Relaxed structures: Ti4Si3Ge

In Ti4Si3Ge, every Ti atom was replaced by Mo, Ta or W. Each began in the structure of Ti4Si3Ge, and the atoms and the lattice relaxed within its symmetry.

Ti4Si3Ge (C2/m), relaxed in r2SCAN:
{"group": "C2/m", "cell": {"a": 11.216, "b": 7.603, "c": 2.811, "beta": 99.16}, "sites": [["Ge", "2b", 0, 0.5, 0], ["Si", "2a", 0, 0, 0], ["Si", "4i", 0.2451, 0, 0.0214], ["Ti", "8j", 0.1266, 0.2472, 0.5125]]}

Ti4Si3Ge (C2/m), relaxed in PBEsol:
{"group": "C2/m", "cell": {"a": 11.118, "b": 7.569, "c": 2.788, "beta": 98.94}, "sites": [["Ge", "2b", 0, 0.5, 0], ["Si", "2a", 0, 0, 0], ["Si", "4i", 0.2462, 0, 0.0191], ["Ti", "8j", 0.1266, 0.247, 0.5123]]}

Mo4Si3Ge (started in C2/m), relaxed in PBEsol (doubtful: it relaxed to a cell whose proportions differ from the given one's by over 8%):
{"group": "Immm", "cell": {"a": 3.113, "b": 6.591, "c": 11.387}, "sites": [["Ge", "2d", 0, 0.5, 0], ["Mo", "8l", 0, 0.2603, 0.377], ["Si", "2a", 0, 0, 0], ["Si", "4i", 0, 0, 0.2234]]}

Ta4Si3Ge (C2/m), relaxed in PBEsol:
{"group": "C2/m", "cell": {"a": 11.471, "b": 7.649, "c": 2.929, "beta": 100.59}, "sites": [["Ge", "2b", 0, 0.5, 0], ["Si", "2a", 0, 0, 0], ["Si", "4i", 0.2345, 0, 0.3402], ["Ta", "8j", 0.1257, 0.2426, 0.7331]]}

W4Si3Ge (started in C2/m), relaxed in PBEsol (doubtful: it relaxed to a cell whose proportions differ from the given one's by over 8%):
{"group": "Immm", "cell": {"a": 3.114, "b": 6.651, "c": 11.391}, "sites": [["Ge", "2d", 0, 0.5, 0], ["Si", "2a", 0, 0, 0], ["Si", "4i", 0, 0, 0.2246], ["W", "8l", 0, 0.262, 0.3769]]}

W4Si3Ge (C2/m), held on the lattice of Ti4Si3Ge, relaxed in r2SCAN:
{"group": "C2/m", "cell": {"a": 11.216, "b": 7.603, "c": 2.811, "beta": 99.16}, "sites": [["Ge", "2b", 0, 0.5, 0], ["Si", "2a", 0, 0, 0], ["Si", "4i", 0.2339, 0, 0.2588], ["W", "8j", 0.1282, 0.2389, 0.7034]]}

W4Si3Ge (C2/m), held on the lattice of Ti4Si3Ge, relaxed in PBEsol:
{"group": "C2/m", "cell": {"a": 11.118, "b": 7.569, "c": 2.788, "beta": 98.94}, "sites": [["Ge", "2b", 0, 0.5, 0], ["Si", "2a", 0, 0, 0], ["Si", "4i", 0.2353, 0, 0.2575], ["W", "8j", 0.1283, 0.2387, 0.6994]]}
